Relaxed structures: FeRh5Pt4

Films of FeRh5Pt4 were cut with (110) or (101) faces. Each has the bulk's composition, and bare surfaces. Indices refer to the conventional cell of the ordered crystal (P4/mmm). On the tetragonal axes of the simpler crystal in which Fe and Pt aren't told apart, (110) is of the type {110} and (101) is of the type {501}. The in-plane lattice was held at the bulk's, and all atoms relaxed.

The (110) surface of FeRh5Pt4 (P4/mmm), 7.7 Å film, spin-polarized, not the ground state, relaxed in PBEsol:
40
Lattice="18.9682 0 0 0 3.826 0 0 0 18.739" pbc="T T F"
Rh 5.633 0 6.547
Rh 9.484 0 6.546
Rh 13.335 0 6.547
Pt 3.695 1.913 6.541
Pt 7.556 1.913 6.537
Pt 11.412 1.913 6.537
Pt 15.273 1.913 6.541
Rh 1.689 0 6.605
Rh 17.279 0 6.605
Fe 0 1.913 6.637
Pt 3.705 0 8.411
Pt 7.558 0 8.414
Pt 11.41 0 8.414
Pt 15.263 0 8.411
Rh 1.73 1.913 8.423
Rh 5.627 1.913 8.396
Rh 9.484 1.913 8.4
Rh 13.341 1.913 8.396
Rh 17.238 1.913 8.423
Fe 0 0 8.488
Rh 1.73 0 10.316
Rh 5.627 0 10.343
Rh 9.484 0 10.339
Rh 13.341 0 10.343
Rh 17.238 0 10.316
Fe 0 1.913 10.25
Pt 3.705 1.913 10.328
Pt 7.558 1.913 10.325
Pt 11.41 1.913 10.325
Pt 15.263 1.913 10.328
Fe 0 0 12.102
Rh 1.689 1.913 12.134
Rh 17.279 1.913 12.134
Pt 3.695 0 12.198
Pt 7.556 0 12.202
Pt 11.412 0 12.202
Pt 15.273 0 12.198
Rh 5.633 1.913 12.192
Rh 9.484 1.913 12.193
Rh 13.335 1.913 12.192

The (110) surface of FeRh5Pt4 (P4/mmm), 7.7 Å film, spin-polarized, not the ground state, relaxed in r2SCAN (doubtful):
40
Lattice="19.0418 0 0 0 3.872 0 0 0 18.739" pbc="T T F"
Fe 0 1.936 6.335
Rh 1.679 0 6.488
Rh 9.521 0 6.548
Rh 17.363 0 6.488
Pt 3.694 1.936 6.538
Pt 7.575 1.936 6.542
Pt 11.467 1.936 6.542
Pt 15.348 1.936 6.538
Rh 5.628 0 6.55
Rh 13.414 0 6.55
Fe 0 0 8.369
Pt 3.666 0 8.415
Pt 7.573 0 8.419
Pt 11.469 0 8.419
Pt 15.376 0 8.415
Rh 1.647 1.936 8.358
Rh 5.621 1.936 8.394
Rh 9.521 1.936 8.395
Rh 13.421 1.936 8.394
Rh 17.395 1.936 8.358
Rh 5.621 0 10.345
Rh 9.521 0 10.344
Rh 13.421 0 10.345
Pt 3.666 1.936 10.324
Pt 7.573 1.936 10.32
Pt 11.469 1.936 10.32
Pt 15.376 1.936 10.324
Rh 1.647 0 10.381
Rh 17.395 0 10.381
Fe 0 1.936 10.37
Pt 3.694 0 12.201
Pt 7.575 0 12.197
Pt 11.467 0 12.197
Pt 15.348 0 12.201
Rh 5.628 1.936 12.189
Rh 9.521 1.936 12.191
Rh 13.414 1.936 12.189
Rh 1.679 1.936 12.251
Rh 17.363 1.936 12.251
Fe 0 0 12.404

The (101) surface of FeRh5Pt4 (P4/mmm), 10.7 Å film, spin-polarized, not the ground state, relaxed in PBEsol:
40
Lattice="19.1602 0 0 0 2.7054 0 0 0 23.2349" pbc="T T F"
Pt 11.262 0 6.587
Rh 1.401 1.353 6.701
Pt 15.144 0 7.176
Rh 5.346 1.353 7.188
Rh 9.235 1.353 7.62
Fe 18.75 0 7.748
Pt 3.244 0 8.066
Rh 13.02 1.353 8.05
Pt 7.166 0 8.546
Rh 16.893 1.353 8.683
Pt 10.955 0 9.253
Rh 1.13 1.353 9.261
Rh 5.004 1.353 9.704
Pt 14.694 0 9.763
Fe 18.384 0 10.336
Rh 8.802 1.353 10.275
Pt 2.903 0 10.834
Rh 12.599 1.353 10.861
Pt 6.732 0 11.316
Rh 16.502 1.353 11.365
Pt 10.518 0 11.919
Rh 0.748 1.353 11.87
Pt 14.347 0 12.401
Rh 4.651 1.353 12.373
Fe 18.027 0 12.899
Rh 8.448 1.353 12.96
Pt 2.556 0 13.471
Rh 12.246 1.353 13.53
Pt 6.296 0 13.982
Rh 16.12 1.353 13.974
Rh 0.357 1.353 14.552
Pt 10.085 0 14.689
Pt 14.006 0 15.168
Rh 4.23 1.353 15.185
Fe 17.66 0 15.487
Rh 8.015 1.353 15.615
Rh 11.904 1.353 16.047
Pt 2.106 0 16.058
Rh 15.849 1.353 16.534
Pt 5.988 0 16.647

The (101) surface of FeRh5Pt4 (P4/mmm), 10.7 Å film, spin-polarized, not the ground state, relaxed in r2SCAN (doubtful):
40
Lattice="19.2376 0 0 0 2.7379 0 0 0 23.2349" pbc="T T F"
Pt 11.332 0 6.606
Rh 1.451 1.369 6.59
Pt 15.201 0 7.132
Rh 5.386 1.369 7.171
Fe 18.814 0 7.466
Rh 9.271 1.369 7.617
Pt 3.27 0 8.02
Rh 13.113 1.369 8.054
Pt 7.193 0 8.556
Rh 17.017 1.369 8.559
Pt 11.015 0 9.24
Rh 1.103 1.369 9.155
Rh 5.003 1.369 9.691
Pt 14.81 0 9.767
Fe 18.464 0 10.227
Rh 8.824 1.369 10.286
Pt 2.871 0 10.806
Rh 12.694 1.369 10.866
Pt 6.727 0 11.336
Rh 16.63 1.369 11.382
Pt 10.592 0 11.899
Rh 0.69 1.369 11.853
Pt 14.449 0 12.429
Rh 4.626 1.369 12.369
Rh 8.496 1.369 12.949
Fe 18.094 0 13.008
Pt 2.51 0 13.468
Rh 12.317 1.369 13.544
Pt 6.305 0 13.995
Rh 16.216 1.369 14.08
Pt 10.127 0 14.679
Rh 0.303 1.369 14.675
Pt 14.05 0 15.215
Rh 4.207 1.369 15.181
Rh 8.049 1.369 15.618
Fe 17.743 0 15.769
Pt 2.119 0 16.103
Rh 11.934 1.369 16.063
Pt 5.988 0 16.629
Rh 15.869 1.369 16.645
